Relaxed structures: InGaAsSb

A uniaxial stress strained InGaAsSb along [010]. Positive strain is tensile. Indices refer to the conventional cell of the ordered crystal (Pmm2). On the tetragonal axes of the simpler crystal in which Ga and In aren't told apart, [010] is of the type <100>. The atoms and the rest of the lattice relaxed, so that the only stress is the imposed one.

InGaAsSb (Pmm2), -0.75% uniaxial strain along [010], relaxed in PBEsol (VASP):
{"group": "Pmm2", "cell": {"a": 4.287, "b": 4.298, "c": 6.143}, "sites": [["As", "1c", 0.5, 0, 0.7675], ["Ga", "1a", 0, 0, 0.984], ["In", "1d", 0.5, 0.5, 0.5177], ["Sb", "1b", 0, 0.5, 0.2309]]}

InGaAsSb (Pmm2), -1.5% uniaxial strain along [010], relaxed in PBEsol (VASP):
{"group": "Pmm2", "cell": {"a": 4.265, "b": 4.288, "c": 6.165}, "sites": [["As", "1b", 0, 0.5, 0.2319], ["Ga", "1a", 0, 0, 0.0165], ["In", "1d", 0.5, 0.5, 0.483], ["Sb", "1c", 0.5, 0, 0.7685]]}

InGaAsSb (Pmm2), -2.25% uniaxial strain along [010], relaxed in PBEsol (VASP):
{"group": "Pmm2", "cell": {"a": 4.233, "b": 4.29, "c": 6.187}, "sites": [["As", "1b", 0, 0.5, 0.2313], ["Ga", "1a", 0, 0, 0.0171], ["In", "1d", 0.5, 0.5, 0.4838], ["Sb", "1c", 0.5, 0, 0.7678]]}

InGaAsSb (Pmm2), -2.25% uniaxial strain along [010], other dimensions held, relaxed in PBEsol (VASP):
{"group": "Pmm2", "cell": {"a": 4.233, "b": 4.286, "c": 6.12}, "sites": [["As", "1b", 0, 0.5, 0.2311], ["Ga", "1a", 0, 0, 0.0174], ["In", "1d", 0.5, 0.5, 0.4836], ["Sb", "1c", 0.5, 0, 0.768]]}
